Crystal record: TiSnSi2O8 (Pmmn)

TiSnSi2O8 was modelled from GeSiO4 (Cmmm; itself made from SiO2 by substitution) by replacing 50% of the Ge by Sn in an ordered pattern, then replacing Ge by Ti, then rearranging the Si and Ti atoms into a pattern of space group Pmmn.

The geometry is from PBE (VASP, 520 eV cutoff) under symmetry constraints. Single-point runs followed with the hybrid HSEsol (VASP). Values from the machine-learned potential SevenNet-0 follow a separate relaxation.

Computing times, on virtual CPUs of a shared server
Method | k-points | One run
PBE (VASP) | 4×3×3 | 5 min on 1 CPU
r2SCAN (VASP) | 4×3×3 | 3.5 min on 4 CPUs
HSEsol (VASP) | 2×2×2 | 6.9 min on 8 CPUs
SevenNet-0 | n/a | 1.1 s on 1 CPU
One run is the wall time to compute the 24-atom cell from scratch, at fixed geometry with those k-points, plus any analysis of its bands, orbitals and charges, which differs between methods.

A machine-learned potential finds that this structure, once disturbed, distorts and gains at least 20 meV per atom.

Method | Band gap (eV) | Formation energy (eV/atom) | Volume per atom (Å³) | Harmonic-mean electron mass (m_e)
PBE | 1.76 | −2.373 | 9.80 | 1.614
HSEsol | 3.46 | n/a | n/a | n/a
SevenNet-0 | n/a | −2.398 | 9.81 | n/a

In PBE the gap is direct in this ordered cell; the valence edge is mainly O p; the conduction edge is mainly Ti d.

At 0 K, PBE finds it unstable, with imaginary vibration at the zone centre (down to 202i cm⁻¹).

The crystal is orthorhombic (Pmmn). Its primitive cell in POSCAR format:
TiSnSi2O8
1.0
0 0 -5.8523
0 -6.2914 0
-6.3902 0 0
O Si Ti Sn
16 4 2 2
Direct
0.0239 0.7979 0.5
0.5367 0.3107 0
0.9761 0.2979 0
0.4633 0.8107 0.5
0.2359 0.5 0.3169
0.7641 0 0.8169
0.7725 0.5 0.3099
0.2275 0 0.8099
0.5367 0.6893 0
0.0239 0.2021 0.5
0.9761 0.7021 0
0.4633 0.1893 0.5
0.7641 0 0.1831
0.2359 0.5 0.6831
0.2275 0 0.1901
0.7725 0.5 0.6901
0.9918 0 0
0.0082 0.5 0.5
0.7617 0.5 0
0.2383 0 0.5
0.5044 0.5 0.5
0.4956 0 0
0.7498 0 0.5
0.2502 0.5 0